Relaxed structures: ZrTe

Sheets with different numbers of (001) layers were taken from layered ZrTe, stacked as in the bulk. Each sheet stands free in vacuum, and its atoms and in-plane lattice relaxed.

ZrTe (P4/nmm), relaxed in r2SCAN+D3(BJ) (our DFT code):
{"group": "P4/nmm", "origin": 2, "cell": {"a": 3.776, "c": 7.042}, "sites": [["Te", "2c", 0.25, 0.25, 0.3026], ["Zr", "2c", 0.25, 0.25, 0.8712]]}

ZrTe (P4/nmm), relaxed in rVV10 (our DFT code):
{"group": "P4/nmm", "origin": 2, "cell": {"a": 3.81, "c": 7.24}, "sites": [["Te", "2c", 0.25, 0.25, 0.302], ["Zr", "2c", 0.25, 0.25, 0.8756]]}

ZrTe (P4/nmm), relaxed in vdW-DF3-opt2 (Quantum ESPRESSO):
{"group": "P4/nmm", "origin": 2, "cell": {"a": 3.777, "c": 6.933}, "sites": [["Te", "2c", 0.25, 0.25, 0.3096], ["Zr", "2c", 0.25, 0.25, 0.869]]}

ZrTe (P4/nmm), relaxed in r2SCAN+rVV10 (our DFT code):
{"group": "P4/nmm", "origin": 2, "cell": {"a": 3.783, "c": 7.084}, "sites": [["Te", "2c", 0.25, 0.25, 0.3013], ["Zr", "2c", 0.25, 0.25, 0.8719]]}

A sheet of ZrTe (P4/nmm), 1 layer, relaxed in r2SCAN+D3(BJ) (our DFT code):
4
Lattice="3.774 0 0 0 3.774 0 0 0 17.3733" pbc="T T F"
Te 1.887 0 6.534
Zr 0 1.887 7.8
Zr 1.887 0 9.573
Te 0 1.887 10.839

A sheet of ZrTe (P4/nmm), 1 layer, relaxed in rVV10 (our DFT code):
4
Lattice="3.8059 0 0 0 3.8059 0 0 0 17.3733" pbc="T T F"
Te 1.903 0 6.494
Zr 0 1.903 7.803
Zr 1.903 0 9.57
Te 0 1.903 10.879

A sheet of ZrTe (P4/nmm), 1 layer, relaxed in vdW-DF3-opt2 (Quantum ESPRESSO):
4
Lattice="3.7676 0 0 0 3.7676 0 0 0 17.3733" pbc="T T F"
Te 1.884 0 6.527
Zr 0 1.884 7.812
Zr 1.884 0 9.562
Te 0 1.884 10.846

A sheet of ZrTe (P4/nmm), 1 layer, relaxed in r2SCAN+rVV10 (our DFT code):
4
Lattice="3.7754 0 0 0 3.7754 0 0 0 17.3733" pbc="T T F"
Te 1.888 0 6.536
Zr 0 1.888 7.8
Zr 1.888 0 9.573
Te 0 1.888 10.837

A sheet of ZrTe (P4/nmm), 2 layers, relaxed in r2SCAN+D3(BJ) (our DFT code):
8
Lattice="3.7797 0 0 0 3.7797 0 0 0 24.6133" pbc="T T F"
Te 1.89 0 6.639
Zr 0 1.89 7.875
Zr 1.89 0 9.677
Te 0 1.89 10.902
Te 1.89 0 13.711
Zr 0 1.89 14.937
Zr 1.89 0 16.738
Te 0 1.89 17.974

A sheet of ZrTe (P4/nmm), 2 layers, relaxed in rVV10 (our DFT code):
8
Lattice="3.8037 0 0 0 3.8037 0 0 0 24.6133" pbc="T T F"
Te 1.902 0 6.449
Zr 0 1.902 7.766
Zr 1.902 0 9.543
Te 0 1.902 10.844
Te 1.902 0 13.77
Zr 0 1.902 15.07
Zr 1.902 0 16.847
Te 0 1.902 18.165

A sheet of ZrTe (P4/nmm), 2 layers, relaxed in vdW-DF3-opt2 (Quantum ESPRESSO):
8
Lattice="3.7706 0 0 0 3.7706 0 0 0 24.6133" pbc="T T F"
Te 1.885 0 6.633
Zr 0 1.885 7.908
Zr 1.885 0 9.685
Te 0 1.885 10.942
Te 1.885 0 13.671
Zr 0 1.885 14.928
Zr 1.885 0 16.705
Te 0 1.885 17.981

A sheet of ZrTe (P4/nmm), 2 layers, relaxed in r2SCAN+rVV10 (our DFT code):
8
Lattice="3.7836 0 0 0 3.7836 0 0 0 24.6133" pbc="T T F"
Te 1.892 0 6.626
Zr 0 1.892 7.861
Zr 1.892 0 9.662
Te 0 1.892 10.891
Te 1.892 0 13.723
Zr 0 1.892 14.951
Zr 1.892 0 16.753
Te 0 1.892 17.988

A sheet of ZrTe (P4/nmm), 3 layers, relaxed in r2SCAN+D3(BJ) (our DFT code):
12
Lattice="3.7812 0 0 0 3.7812 0 0 0 31.8533" pbc="T T F"
Te 1.891 0 6.729
Zr 0 1.891 7.964
Zr 1.891 0 9.767
Te 0 1.891 10.991
Te 1.891 0 13.811
Zr 0 1.891 15.017
Zr 1.891 0 16.837
Te 0 1.891 18.043
Te 1.891 0 20.862
Zr 0 1.891 22.086
Zr 1.891 0 23.89
Te 0 1.891 25.124

A sheet of ZrTe (P4/nmm), 3 layers, relaxed in rVV10 (our DFT code):
12
Lattice="3.8053 0 0 0 3.8053 0 0 0 31.8533" pbc="T T F"
Te 1.903 0 6.426
Zr 0 1.903 7.749
Zr 1.903 0 9.522
Te 0 1.903 10.828
Te 1.903 0 13.742
Zr 0 1.903 15.023
Zr 1.903 0 16.831
Te 0 1.903 18.112
Te 1.903 0 21.025
Zr 0 1.903 22.331
Zr 1.903 0 24.105
Te 0 1.903 25.427

A sheet of ZrTe (P4/nmm), 3 layers, relaxed in vdW-DF3-opt2 (Quantum ESPRESSO):
12
Lattice="3.7793 0 0 0 3.7793 0 0 0 31.8533" pbc="T T F"
Te 1.89 0 6.821
Zr 0 1.89 8.068
Zr 1.89 0 9.858
Te 0 1.89 11.1
Te 1.89 0 13.788
Zr 0 1.89 15.016
Zr 1.89 0 16.837
Te 0 1.89 18.065
Te 1.89 0 20.753
Zr 0 1.89 21.995
Zr 1.89 0 23.785
Te 0 1.89 25.032

A sheet of ZrTe (P4/nmm), 3 layers, relaxed in r2SCAN+rVV10 (our DFT code):
12
Lattice="3.7862 0 0 0 3.7862 0 0 0 31.8533" pbc="T T F"
Te 1.893 0 6.699
Zr 0 1.893 7.931
Zr 1.893 0 9.735
Te 0 1.893 10.962
Te 1.893 0 13.807
Zr 0 1.893 15.016
Zr 1.893 0 16.837
Te 0 1.893 18.047
Te 1.893 0 20.891
Zr 0 1.893 22.118
Zr 1.893 0 23.922
Te 0 1.893 25.155
